Tetragonal Cu2CrGeO5 from first principles

The starting structure is that of Na2TiSiO5 (P4/nmm), with Ti replaced by Cr, Na replaced by Cu, and Si replaced by Ge.

VASP relaxed the atoms and the lattice in PBE+U, with PBE PAW potentials (O, Cr_pv, Cu, Ge_d), a 520 eV cutoff, Gaussian smearing of 0.05 eV, U = 3.7 eV on Cr d and 3×3×6 k-points along the computed cell's own vectors. r2SCAN was run once at that geometry, with no U, from the same starting spins. Its potential for Cr has the 3p shell in the core. The spins are collinear and spin–orbit coupling is left out, so no moment has an orbital part. An atom's moment is the part within a sphere round it, so the atoms' moments needn't add up to the cell's. In a test, such moments on V to Ni lay typically 0.2 to 0.4 μB from measured ordered moments. In a test, a search of spin orders like the one below ended with antiparallel spins for three in four known antiferromagnets, and with parallel ones for seven in eight ferromagnets.

Computing times, on virtual CPUs of a shared Intel Xeon server
Method | k-points | Work | Runs | Total CPU time
PBE+U (VASP) | 3×3×6 | 1 cell of 18 atoms, relaxed | 7 | 65 min
r2SCAN (VASP) | 3×3×6 | 1 cell of 18 atoms, fixed geometry | 1 | 25 min
A total includes any relaxation, mostly from another method's geometry, and further runs for band edges, spin states, other properties or references, whose cells and meshes can differ.

A machine-learned potential finds that the relaxed structure, once disturbed, distorts and gains about 20 meV per atom or more. The atoms moved far, or the cell changed much in shape, as it relaxed. So its bonds may not be those of the starting structure. In a metal, r2SCAN tends to overstate moments. The PBE+U formation energy is against the pure elements, each relaxed by the same method but with no U on Cr. It includes the fitted corrections of Wang et al. (2021) that the Materials Project uses: −0.687 eV for each O and −1.999 eV for each Cr. In a test on known compounds, such values lay typically 0.05 eV per atom from measured enthalpies, and over 0.18 in one case of ten. It doesn't show whether the crystal is stable against other compounds.

The crystal is tetragonal, P4/nmm (No. 129, origin choice 1), with a = 6.987 Å, c = 4.185 Å. These and the sites are of the conventional cell, and the computed one has 18 atoms.

Element | Site | Position | Spin moment in PBE+U (μB) | Spin moment in r2SCAN (μB)
O | 2c | 0, 1/2, 0.3106 | −0.02 | 0.06
O | 8i | 0.2110, 0, 0.2389 | −0.07 | −0.06
Cr | 2c | 1/2, 0, 0.1511 | 2.90 | 2.81
Cu | 4e | 1/4, 1/4, 1/2 | −0.35 | −0.37
Ge | 2a | 0, 0, 0 | 0.01 | 0.02

Property | Method and value
Net spin moment of the 18-atom cell | PBE+U gives 4.00 μB, r2SCAN gives 4.00 μB
Formation energy | PBE+U gives −1.506 eV/atom
Volume | PBE+U gives 11.35 Å³ per atom

In PBE+U the state given has antiparallel spins that don't cancel, and no gap or one of under 0.1 eV. Its spins started with sizes of 4 μB on Cr and 1 μB on Cu. The crystal was first relaxed from a start with parallel spins, and two other patterns of signs were then tried at that geometry. The lower lay 7 meV per atom of Cr or Cu below the first state, so it was relaxed in its turn and is the one given. The first had parallel spins, with a net moment of 8.00 μB for this cell. So small a difference leaves the true order open. The relaxation kept the symmetry of the atoms and their starting spins. Any distortions of under 0.02 Å were then averaged out.